Relaxed structures: Ga4AsSb3

In Ga4AsSb3, every Ga atom was replaced by Al or In. Each began in the structure of Ga4AsSb3, and the atoms and the lattice relaxed within its symmetry.

Ga4AsSb3 (I-42m), relaxed in r2SCAN (VASP):
{"group": "I-42m", "cell": {"a": 6.019, "c": 12.02}, "sites": [["As", "2b", 0, 0, 0.5], ["Ga", "8i", 0.2372, 0.2372, 0.6206], ["Sb", "2a", 0, 0, 0], ["Sb", "4d", 0, 0.5, 0.25]]}

Ga4AsSb3 (I-42m), relaxed in optB88-vdW (VASP):
{"group": "I-42m", "cell": {"a": 6.09, "c": 12.16}, "sites": [["As", "2b", 0, 0, 0.5], ["Ga", "8i", 0.2376, 0.2376, 0.6207], ["Sb", "2a", 0, 0, 0], ["Sb", "4d", 0, 0.5, 0.25]]}

Ga4AsSb3 (I-42m), relaxed in revTPSS (VASP):
{"group": "I-42m", "cell": {"a": 6.015, "c": 12.008}, "sites": [["As", "2b", 0, 0, 0.5], ["Ga", "8i", 0.2372, 0.2372, 0.6207], ["Sb", "2a", 0, 0, 0], ["Sb", "4d", 0, 0.5, 0.25]]}

Ga4AsSb3 (I-42m), relaxed in CAM-B3LYP (VASP):
{"group": "I-42m", "cell": {"a": 6.013, "c": 12.02}, "sites": [["As", "2b", 0, 0, 0.5], ["Ga", "8i", 0.238, 0.238, 0.6208], ["Sb", "2a", 0, 0, 0], ["Sb", "4d", 0, 0.5, 0.25]]}

Ga4AsSb3 (I-42m), relaxed in HSE06 (VASP):
{"group": "I-42m", "cell": {"a": 6.02, "c": 12.026}, "sites": [["As", "2b", 0, 0, 0.5], ["Ga", "8i", 0.2374, 0.2374, 0.6207], ["Sb", "2a", 0, 0, 0], ["Sb", "4d", 0, 0.5, 0.25]]}

Ga4AsSb3 (I-42m), relaxed in vdW-DF-C09 (SIESTA):
{"group": "I-42m", "cell": {"a": 6.051, "c": 12.093}, "sites": [["As", "2b", 0, 0, 0.5], ["Ga", "8i", 0.2376, 0.2376, 0.6207], ["Sb", "2a", 0, 0, 0], ["Sb", "4d", 0, 0.5, 0.25]]}

Al4AsSb3 (I-42m), relaxed in optB88-vdW (VASP):
{"group": "I-42m", "cell": {"a": 6.099, "c": 12.179}, "sites": [["Al", "8i", 0.2367, 0.2367, 0.6203], ["As", "2b", 0, 0, 0.5], ["Sb", "2a", 0, 0, 0], ["Sb", "4d", 0, 0.5, 0.25]]}

Al4AsSb3 (I-42m), relaxed in revTPSS (VASP):
{"group": "I-42m", "cell": {"a": 6.057, "c": 12.094}, "sites": [["Al", "8i", 0.2363, 0.2363, 0.6201], ["As", "2b", 0, 0, 0.5], ["Sb", "2a", 0, 0, 0], ["Sb", "4d", 0, 0.5, 0.25]]}

Al4AsSb3 (I-42m), relaxed in CAM-B3LYP (VASP):
{"group": "I-42m", "cell": {"a": 6.043, "c": 12.081}, "sites": [["Al", "8i", 0.2372, 0.2372, 0.6204], ["As", "2b", 0, 0, 0.5], ["Sb", "2a", 0, 0, 0], ["Sb", "4d", 0, 0.5, 0.25]]}

Al4AsSb3 (I-42m), relaxed in HSE06 (VASP):
{"group": "I-42m", "cell": {"a": 6.046, "c": 12.079}, "sites": [["Al", "8i", 0.2367, 0.2367, 0.6202], ["As", "2b", 0, 0, 0.5], ["Sb", "2a", 0, 0, 0], ["Sb", "4d", 0, 0.5, 0.25]]}

Al4AsSb3 (I-42m), relaxed in vdW-DF-C09 (SIESTA):
{"group": "I-42m", "cell": {"a": 6.071, "c": 12.131}, "sites": [["Al", "8i", 0.237, 0.237, 0.6203], ["As", "2b", 0, 0, 0.5], ["Sb", "2a", 0, 0, 0], ["Sb", "4d", 0, 0.5, 0.25]]}

In4AsSb3 (I-42m), held on the lattice of Ga4AsSb3, relaxed in r2SCAN (VASP):
{"group": "I-42m", "cell": {"a": 6.019, "c": 12.021}, "sites": [["As", "2b", 0, 0, 0.5], ["In", "8i", 0.2379, 0.2379, 0.6204], ["Sb", "2a", 0, 0, 0], ["Sb", "4d", 0, 0.5, 0.25]]}

In4AsSb3 (I-42m), held on the lattice of Ga4AsSb3, relaxed in PBEsol (GPAW):
{"group": "I-42m", "cell": {"a": 6.009, "c": 11.999}, "sites": [["As", "2b", 0, 0, 0.5], ["In", "8i", 0.2383, 0.2383, 0.6205], ["Sb", "2a", 0, 0, 0], ["Sb", "4d", 0, 0.5, 0.25]]}

In4AsSb3 (I-42m), held on the lattice of Ga4AsSb3, relaxed in HSE06 (VASP):
{"group": "I-42m", "cell": {"a": 6.02, "c": 12.027}, "sites": [["As", "2b", 0, 0, 0.5], ["In", "8i", 0.2381, 0.2381, 0.6204], ["Sb", "2a", 0, 0, 0], ["Sb", "4d", 0, 0.5, 0.25]]}
